Relaxed structures: InGaS2

One point defect at a time was put into strained InGaS2: S-on-Ga antisite; Ga-on-In antisite; In interstitial. The perfect cell has 32 atoms. Its lattice was held, and the atoms relaxed.

InGaS2 (P-3m1), under +0.75% of biaxial strain in the (0001) plane, relaxed in PBE+D3(BJ) (GPAW):
{"group": "P-3m1", "cell": {"a": 3.751, "c": 15.788}, "sites": [["Ga", "2d", "1/3", "2/3", 0.8387], ["In", "2d", "1/3", "2/3", 0.673], ["S", "2d", "1/3", "2/3", 0.0959], ["S", "2d", "1/3", "2/3", 0.4062]]}

A neutral S-on-Ga antisite in InGaS2 (P-3m1), under +0.75% of biaxial strain in the (0001) plane, 32-atom cell, relaxed in PBE+D3(BJ) (GPAW):
32
Lattice="-3.7512 6.4972 0 -3.7512 -6.4972 0 0 0 15.7879" pbc="T T T"
S -3.769 -2.246 1.507
S -5.657 0.998 1.545
S -1.892 1.019 1.505
S -3.767 4.265 1.526
Ga -1.898 -1.146 2.525
Ga -3.768 2.094 2.534
Ga -3.78 -4.402 2.555
Ga -5.642 -1.168 2.552
In -3.752 -4.394 5.181
In -5.628 -1.164 5.169
In -1.881 -1.154 5.152
In -3.758 2.1 5.162
S -3.75 -2.227 6.428
S -5.627 1.003 6.413
S -1.882 1.01 6.418
S -3.762 4.263 6.417
S -3.355 -4.174 9.251
S -1.695 -1.167 9.432
S -3.631 2.19 9.391
S -5.596 -1.15 9.477
In -1.533 1.142 10.162
In -3.656 -2.128 10.73
In -5.452 1.04 10.672
In -3.63 4.246 10.893
S -1.843 1.939 12.51
Ga -5.649 1.059 13.277
Ga -3.71 -2.024 13.357
Ga -4.031 4.281 13.533
S -4.022 -4.364 13.87
S -5.739 -1.113 14.257
S -1.989 -0.902 14.334
S -4.295 2.267 14.629

A neutral Ga-on-In antisite in InGaS2 (P-3m1), under +0.75% of biaxial strain in the (0001) plane, 32-atom cell, relaxed in PBE+D3(BJ) (GPAW):
{"group": "P3m1", "cell": {"a": 7.502, "c": 15.788}, "sites": [["Ga", "1a", 0, 0, 0.1707], ["Ga", "1a", 0, 0, 0.3289], ["Ga", "1c", "2/3", "1/3", 0.8384], ["Ga", "3d", 0.1666, 0.3332, 0.8386], ["Ga", "3d", 0.501, 0.0021, 0.1614], ["In", "1c", "2/3", "1/3", 0.6722], ["In", "3d", 0.1666, 0.3333, 0.6728], ["In", "3d", 0.5024, 0.0047, 0.3265], ["S", "1a", 0, 0, 0.5935], ["S", "1a", 0, 0, 0.9041], ["S", "1c", "2/3", "1/3", 0.0944], ["S", "1c", "2/3", "1/3", 0.4089], ["S", "3d", 0, 0.5, 0.904], ["S", "3d", 0.0007, 0.5003, 0.5932], ["S", "3d", 0.1593, 0.3185, 0.4003], ["S", "3d", 0.1644, 0.3289, 0.0996]]}

A neutral In interstitial in InGaS2 (P-3m1), under +0.75% of biaxial strain in the (0001) plane, 32-atom cell, relaxed in PBE+D3(BJ) (GPAW):
{"group": "P-3m1", "cell": {"a": 7.502, "c": 15.788}, "sites": [["Ga", "2d", "1/3", "2/3", 0.8213], ["Ga", "6i", 0.1719, 0.3438, 0.1727], ["In", "1a", 0, 0, 0], ["In", "2d", "1/3", "2/3", 0.6581], ["In", "6i", 0.1687, 0.3374, 0.3367], ["S", "2d", "1/3", "2/3", 0.1001], ["S", "2d", "1/3", "2/3", 0.4177], ["S", "6i", 0.1642, 0.3283, 0.5846], ["S", "6i", 0.1692, 0.3385, 0.8894]]}
